Tetragonal RhAl2Cu2 from first principles

RhAl2Cu2 was modelled from RhCu4 (I4/m) by making a 2 + 2 superlattice of Cu and Al (001) planes.

Structure relaxed by r2SCAN in the program VASP. Relaxed separately: the machine-learned potential MACE-MPA-0 and BEEF-vdW (VASP).

Computing times, on virtual CPUs of a shared AMD EPYC server
Method | k-points | One run
r2SCAN (VASP) | 5×5×4 | not given
r2SCAN (GPAW) | 5×5×4 | 5.2 min on 8 CPUs
BEEF-vdW (VASP) | 5×5×4 | not given
MS2 (VASP) | 5×5×4 | not given
MACE-MPA-0 | n/a | under 1 s on 1 CPU
One run is the wall time to compute the 20-atom cell from scratch, at fixed geometry with those k-points, plus any analysis of its bands, orbitals and charges, which differs between methods.

BEEF-vdW is a GGA with nonlocal correlation for dispersion forces, fitted with surface chemistry in mind. The density of states is a broadened average over interpolated bands, and can be 20% or more from the value at the Fermi level itself.

The crystal is tetragonal (P4/n). Its primitive cell in extended XYZ format, in Å:
20
Lattice="6.0544 0 0 0 6.0544 0 0 0 7.1745" pbc="T T T"
Al 4.895 3.749 7.01
Al 1.868 0.721 1.958
Al 1.159 2.306 7.01
Al 4.186 5.333 1.958
Al 2.306 4.895 7.01
Al 5.333 1.868 1.958
Al 3.749 1.159 7.01
Al 0.721 4.186 1.958
Cu 4.782 3.571 3.668
Cu 1.755 0.544 5.3
Cu 1.272 2.483 3.668
Cu 4.299 5.511 5.3
Cu 2.483 4.782 3.668
Cu 5.511 1.755 5.3
Cu 3.571 1.272 3.668
Cu 0.544 4.299 5.3
Rh 0 0 0.317
Rh 0 0 3.371
Rh 3.027 3.027 1.476
Rh 3.027 3.027 5.597

Formation energy (eV/atom): r2SCAN gives −0.439, MACE-MPA-0 gives −0.413, BEEF-vdW gives −0.409
Volume per atom (Å³): r2SCAN gives 13.15, MACE-MPA-0 gives 13.45, BEEF-vdW gives 13.70
Bulk modulus (GPa): MACE-MPA-0 gives 136
Density of states within 0.4 eV of E_F (states/eV per atom): r2SCAN gives 0.36, BEEF-vdW gives 0.39

It has no band gap in r2SCAN, and the states at the Fermi level are mainly Rh d and Cu d.

At 0 K, MACE-MPA-0 finds no imaginary vibration in a supercell of 80 atoms.